Relaxed structures: Nb4InC3

The amount of Zn in Nb4InC3 was varied, by putting it in place of one In atom in cells of 48 and 32 atoms. In each cell the atoms and the lattice relaxed.

Nb4InC3 (P63/mmc), relaxed in revTPSS (VASP):
{"group": "P6_3/mmc", "cell": {"a": 3.151, "c": 24.835}, "sites": [["C", "2a", 0, 0, 0], ["C", "4f", "1/3", "2/3", 0.6053], ["In", "2c", "1/3", "2/3", 0.25], ["Nb", "4e", 0, 0, 0.1521], ["Nb", "4f", "1/3", "2/3", 0.0536]]}

Nb4InC3 (P63/mmc), relaxed in PBE (CP2K):
{"group": "P6_3/mmc", "cell": {"a": 3.179, "c": 25.105}, "sites": [["C", "2a", 0, 0, 0], ["C", "4f", "1/3", "2/3", 0.605], ["In", "2c", "1/3", "2/3", 0.25], ["Nb", "4e", 0, 0, 0.1514], ["Nb", "4f", "1/3", "2/3", 0.0533]]}

Zn substituting for In in Nb4InC3 (P63/mmc), 16.7% Zn, relaxed in PBEsol (VASP):
{"group": "P-62m", "cell": {"a": 5.429, "c": 24.67}, "sites": [["C", "2e", 0, 0, 0.3545], ["C", "4h", "1/3", "2/3", 0.3545], ["C", "6i", 0, 0.3348, 0.1428], ["C", "6i", 0, 0.6668, 0.2488], ["In", "2c", "1/3", "2/3", 0], ["In", "3g", 0, 0.3333, 0.5], ["Nb", "2e", 0, 0, 0.1949], ["Nb", "4h", "1/3", "2/3", 0.195], ["Nb", "6i", 0, 0.3333, 0.3024], ["Nb", "6i", 0, 0.6667, 0.4014], ["Nb", "6i", 0, 0.6684, 0.0961], ["Zn", "1a", 0, 0, 0]]}

Zn substituting for In in Nb4InC3 (P63/mmc), 25% Zn, relaxed in PBEsol (VASP):
{"group": "P-6m2", "cell": {"a": 3.136, "c": 49.025}, "sites": [["C", "2g", 0, 0, 0.1742], ["C", "2g", 0, 0, 0.3205], ["C", "2h", "1/3", "2/3", 0.0676], ["C", "2h", "1/3", "2/3", 0.4269], ["C", "2i", "2/3", "1/3", 0.1212], ["C", "2i", "2/3", "1/3", 0.3737], ["In", "1b", 0, 0, 0.5], ["In", "2h", "1/3", "2/3", 0.2474], ["Nb", "2g", 0, 0, 0.094], ["Nb", "2g", 0, 0, 0.4007], ["Nb", "2h", "1/3", "2/3", 0.148], ["Nb", "2h", "1/3", "2/3", 0.3467], ["Nb", "2i", "2/3", "1/3", 0.0444], ["Nb", "2i", "2/3", "1/3", 0.198], ["Nb", "2i", "2/3", "1/3", 0.2969], ["Nb", "2i", "2/3", "1/3", 0.4505], ["Zn", "1a", 0, 0, 0]]}

Zn substituting for In in Nb4InC3 (P63/mmc), 25% Zn, relaxed in PBE (CP2K):
{"group": "P-6m2", "cell": {"a": 3.175, "c": 49.74}, "sites": [["C", "2g", 0, 0, 0.1742], ["C", "2g", 0, 0, 0.3207], ["C", "2h", "1/3", "2/3", 0.0679], ["C", "2h", "1/3", "2/3", 0.4268], ["C", "2i", "2/3", "1/3", 0.1213], ["C", "2i", "2/3", "1/3", 0.3738], ["In", "1b", 0, 0, 0.5], ["In", "2h", "1/3", "2/3", 0.2475], ["Nb", "2g", 0, 0, 0.0943], ["Nb", "2g", 0, 0, 0.4007], ["Nb", "2h", "1/3", "2/3", 0.148], ["Nb", "2h", "1/3", "2/3", 0.3469], ["Nb", "2i", "2/3", "1/3", 0.0448], ["Nb", "2i", "2/3", "1/3", 0.1978], ["Nb", "2i", "2/3", "1/3", 0.2973], ["Nb", "2i", "2/3", "1/3", 0.4502], ["Zn", "1a", 0, 0, 0]]}
